Computed properties of Ba4Cl5F3 (P-43m)

This crystal was built from BaF2 (Fm-3m) by replacing 62.5% of the F by Cl in an ordered pattern.

How was it computed?
The geometry is from PBEsol (VASP, 520 eV cutoff) under symmetry constraints. Single-point runs followed with the hybrid PBE0@PBE (GPAW). Values from the machine-learned potential PET-OMAD-S and LDA (Quantum ESPRESSO) follow a separate relaxation.

Computing times, on virtual CPUs of a shared Intel Xeon server
Method | k-points | One run
PBEsol (VASP) | 4×4×4 | not given
LDA (Quantum ESPRESSO) | 4×4×4 | 2.2 min on 2 CPUs
PBE0@PBE (GPAW) | 2×2×2 | not given
PET-OMAD-S | n/a | under 1 s on 1 CPU
One run is the wall time to compute the 12-atom cell from scratch, at fixed geometry with those k-points, plus any analysis of its bands, orbitals and charges, which differs between methods.

A machine-learned potential finds that this structure, once disturbed, distorts and gains at least 94 meV per atom.

Where are the atoms?
data_Ba4Cl5F3
_symmetry_space_group_name_H-M 'P-43m'
_symmetry_Int_Tables_number 215
_cell_length_a 6.906
_cell_length_b 6.906
_cell_length_c 6.906
_cell_angle_alpha 90
_cell_angle_beta 90
_cell_angle_gamma 90
loop_
_atom_site_label
_atom_site_fract_x
_atom_site_fract_y
_atom_site_fract_z
Cl1 0 0 0
F1 0 0.5 0.5
Cl2 0.5 0.5 0.5
Cl3 0 0 0.5
Ba1 0.2568 0.2568 0.2568

Ba has 5 Cl at 2.91 to 3.07 and 3 F at 2.96 Å.

What is known of its stability?
At 0 K, PBEsol finds it unstable, with imaginary vibration at the zone centre (down to 74i cm⁻¹).

What does the calculation predict?
Property | Method and value
Band gap (eV) | PBEsol gives 5.46, PBE0@PBE gives 7.62, LDA gives 5.23
Formation energy (eV/atom) | PBEsol gives −2.978, LDA gives −3.121
Volume per atom (Å³) | PBEsol gives 27.45, PET-OMAD-S gives 27.78, LDA gives 26.55
Harmonic-mean electron mass (m_e) | PBEsol gives 0.464, LDA gives 0.455

In PBEsol the gap is nearly direct in this ordered cell; the valence edge is mainly Cl p.